Relaxed structures: WO2F2

In WO2F2, a fraction x of the W atoms was replaced by Mo. Every composition used one cell of 20 atoms with 4 of these sites, and the atoms and the lattice relaxed.

WO2F2 (Cmcm), relaxed in r2SCAN+rVV10 (VASP):
{"group": "Cmcm", "cell": {"a": 5.438, "b": 5.473, "c": 8.299}, "sites": [["F", "8f", 0, 0.2534, 0.0286], ["O", "8g", 0.2496, 0.0186, 0.75], ["W", "4c", 0, 0.1885, 0.25]]}

MoW3O8F8 (Imm2), relaxed in rev-vdW-DF2 (VASP):
{"group": "Imm2", "cell": {"a": 5.487, "b": 17.149, "c": 5.518}, "sites": [["F", "4d", 0, 0.1063, 0.2529], ["F", "4d", 0, 0.1424, 0.7472], ["F", "4d", 0, 0.3576, 0.7485], ["F", "4d", 0, 0.3929, 0.2562], ["Mo", "2a", 0, 0, 0.1804], ["O", "4c", 0.2464, 0, 0.9804], ["O", "4c", 0.2485, 0.5, 0.979], ["O", "8e", 0.2483, 0.2499, 0.0208], ["W", "2b", 0, 0.5, 0.1819], ["W", "4d", 0, 0.25, 0.8129]]}

MoWO4F4 (C2/m), relaxed in rev-vdW-DF2 (VASP):
{"group": "C2/m", "cell": {"a": 17.936, "b": 5.505, "c": 5.545, "beta": 108.0}, "sites": [["F", "4i", 0.0175, 0.5, 0.2626], ["F", "4i", 0.0183, 0, 0.766], ["F", "4i", 0.2317, 0, 0.9801], ["F", "4i", 0.2325, 0.5, 0.4768], ["Mo", "4i", 0.125, 0, 0.9472], ["O", "8j", 0.1249, 0.2456, 0.1459], ["O", "8j", 0.1251, 0.2523, 0.6475], ["W", "4i", 0.125, 0.5, 0.4457]]}

Mo3WO8F8 (Imm2), relaxed in rev-vdW-DF2 (VASP):
{"group": "Imm2", "cell": {"a": 5.523, "b": 16.961, "c": 5.573}, "sites": [["F", "4d", 0, 0.1071, 0.2513], ["F", "4d", 0, 0.1434, 0.7446], ["F", "4d", 0, 0.3566, 0.7457], ["F", "4d", 0, 0.3921, 0.2546], ["Mo", "2a", 0, 0, 0.1754], ["Mo", "4d", 0, 0.25, 0.8287], ["O", "4c", 0.2448, 0, 0.978], ["O", "4c", 0.2469, 0.5, 0.9766], ["O", "8e", 0.2448, 0.2499, 0.0221], ["W", "2b", 0, 0.5, 0.177]]}

MoO2F2 (Cmcm), relaxed in r2SCAN+rVV10 (VASP):
{"group": "Cmcm", "cell": {"a": 5.505, "b": 5.584, "c": 8.129}, "sites": [["F", "8f", 0, 0.2547, 0.0289], ["Mo", "4c", 0, 0.1686, 0.25], ["O", "8g", 0.2447, 0.022, 0.75]]}

MoO2F2 (Cmcm), relaxed in rev-vdW-DF2 (VASP):
{"group": "Cmcm", "cell": {"a": 5.545, "b": 5.606, "c": 8.433}, "sites": [["F", "8f", 0, 0.2542, 0.0359], ["Mo", "4c", 0, 0.1691, 0.25], ["O", "8g", 0.2438, 0.0231, 0.75]]}
